FePtB2 (Amm2)

This crystal was modelled from FeNiB2 (Amm2; itself made from FeB by substitution) by replacing Ni by Pt.

How was it computed?
VASP relaxed the cell in PBE, with PBE PAW potentials (B, Fe, Pt), a 520 eV cutoff, Gaussian smearing of 0.1 eV. That geometry also served for r2SCAN (VASP).

Computing times, on virtual CPUs of a shared server
Method | k-points | One run
PBE (VASP) | 13×14×14 | 3.2 min on 2 CPUs
r2SCAN (VASP) | 13×14×14 | 6.4 min on 6 CPUs
One run is the wall time to compute the 4-atom cell from scratch, at fixed geometry with those k-points, plus any analysis of its bands, orbitals and charges, which differs between methods.

The density of states is a broadened average over interpolated bands, and can be 20% or more from the value at the Fermi level itself. The Fermi velocity is from interpolated bands, which at times puts it 10 to 20% too low. Bulk FePtB2 was computed with parallel spins. At its relaxed geometry under PBE, the lower of two antiparallel starts ends within 15 meV per magnetic atom, so the true order is left open.

Where are the atoms?
The crystal is orthorhombic (Amm2). Its primitive cell in fractional coordinates:
a, b, c = 3.174, 4.101, 4.101 Å; α, β, γ = 45.26°, 90°, 90°
B 0.5 0.4367 0.4367
B 0 0.57 0.57
Fe 0.5 0.1412 0.1412
Pt 0 0.8521 0.8521

What does the calculation predict?
Property | PBE | r2SCAN
Formation energy (eV/atom) | −0.105 | n/a
Spin moment per atom (μB) | 0.32 | 0.41
Volume per atom (Å³) | 9.48 | n/a
Density of states at E_F (states/eV per atom) | 0.39 | 0.31
Mean Fermi velocity (10⁵ m/s) | 3.5 | 4.0

It has no band gap in PBE, and the states at the Fermi level are mainly Fe d. The machine-learned potential SevenNet-0 has no result, as it relaxes the crystal to another structure.